Crystal record: Fe14CoGa (Cmmm)

The starting structure is a calculated one from the Alexandria database (agm005772549).

Method
PBEsol: plane-wave DFT (VASP), gave the structure
PET-OMat-S: machine-learned potential, relaxed for itself
r2SCAN: meta-GGA DFT (VASP), at the PBEsol geometry

Computing times, on virtual CPUs of a shared Intel Xeon server
Method | k-points | One run
PBEsol (VASP) | 7×7×4 | not given
r2SCAN (VASP) | 7×7×4 | not given
PET-OMat-S | n/a | under 1 s on 1 CPU
PBEsol+DMFT (w2dynamics) | 8×8×4 | 22 min on 16 CPUs
One run is the wall time to compute the 16-atom cell from scratch, at fixed geometry with those k-points, plus any analysis of its bands, orbitals and charges, which differs between methods. DMFT's k-points and times are for primitive cells, which can have fewer atoms, and one run covers its bands and all the iterations of its loop.

The density of states is a broadened average over interpolated bands, and can be 20% or more from the value at the Fermi level itself. The spins were started parallel, and another order may lie lower.

Structure
data_Fe14CoGa
_symmetry_space_group_name_H-M 'Cmmm'
_symmetry_Int_Tables_number 65
_cell_length_a 5.643
_cell_length_b 7.927
_cell_length_c 7.927
_cell_angle_alpha 90
_cell_angle_beta 90
_cell_angle_gamma 90
loop_
_atom_site_label
_atom_site_fract_x
_atom_site_fract_y
_atom_site_fract_z
Fe1 0 0 0
Fe2 0 0.5 0
Fe3 0.25 0.25 0
Fe4 0.25 0.25 0.5
Fe5 0 0.2477 0.2506
Fe6 0.2546 0 0.2464
Co1 0 0.5 0.5
Ga1 0 0 0.5

Properties
Property | PBEsol | PET-OMat-S | r2SCAN
Formation energy (eV/atom) | −0.025 | −0.027 | n/a
Spin moment per atom (μB) | 2.08 | n/a | 2.33
Volume per atom (Å³) | 11.08 | 11.62 | n/a
Bulk modulus (GPa) | n/a | 142 | n/a
Density of states within 0.4 eV of E_F (states/eV per atom) | 0.89 | n/a | 0.51

It has no band gap in PBEsol, and the states at the Fermi level are mainly Fe d. Dynamical mean-field theory (PBEsol+DMFT in w2dynamics; U = 7.3 eV and J = 0.88 eV on Co d; U = 6.6 eV and J = 0.82 eV on Fe d) describes the paramagnet at 600 K. Such results depend on U and J. The paramagnet is a bad metal, in which d electrons of Fe scatter too strongly to form quasiparticles, so it has no mass enhancement. It has unscreened d moments of up to 1.9 μB.

Stability
At 0 K, PET-OMat-S finds no imaginary vibration in a supercell of 64 atoms.